Monoclinic RbBr2Cl from first principles

The starting structure is a calculated one from the Alexandria database (agm005734719). Relaxed with PBEsol (GPAW) in place of PBEsol (Quantum ESPRESSO), this cell has proportions that differ by 3%, so its geometry is uncertain.

We optimised the atoms and lattice with plane-wave PBEsol in Quantum ESPRESSO, keeping the symmetry. We then ran the hybrid HSE06 (VASP) and r2SCAN (GPAW) on the result.

Computing times, on virtual CPUs of a shared Intel Xeon server
Method | k-points | One run
PBEsol (Quantum ESPRESSO) | 6×6×5 | 2.5 min on 2 CPUs
r2SCAN (GPAW) | 6×6×5 | not given
mTASK (VASP) | 6×6×5 | not given
HSE06 (VASP) | 3×3×3 | not given
One run is the wall time to compute the 4-atom cell from scratch, at fixed geometry with those k-points, plus any analysis of its bands, orbitals and charges, which differs between methods.

The formation energy's elemental references include the Br2 molecule.

The crystal is monoclinic (Cm). Its primitive cell in JSON:
{"lattice_angstrom": [[5.0991, -2.5515, 0.119], [5.0991, 2.5515, 0.119], [-0.7135, 0.0, 6.1739]], "species": ["Cl", "Br", "Br", "Rb"], "fractional": [[0.3195, 0.3195, 0.1067], [0.6506, 0.6506, 0.7433], [0.4821, 0.4821, 0.4247], [0.9981, 0.9981, 0.9996]]}

Property | Method and value
Band gap (eV) | PBEsol gives 2.11, HSE06 gives 3.37, r2SCAN gives 2.45
Formation energy (eV/atom) | PBEsol gives −1.120
Volume per atom (Å³) | PBEsol gives 40.27
Harmonic-mean electron mass (m_e) | PBEsol gives 0.767, r2SCAN gives 0.833
Highest TO phonon at Γ (cm⁻¹) | PBEsol gives 224

In PBEsol the gap is indirect; the valence edge is mainly Br p; the conduction edge is mainly Br p. In GPAW, PBEsol gives a volume per atom of 38.77 Å³. Local-orbital vdW-DF2 in the program SIESTA has no result, as it relaxes the parent to another structure. The machine-learned potential PET-OMat-S+D3(BJ) has no result, as it relaxes the parent to another structure.

At 0 K, PBEsol finds almost no stiffness against one strain, though PBEsol in the program GPAW finds no imaginary vibration at the zone centre.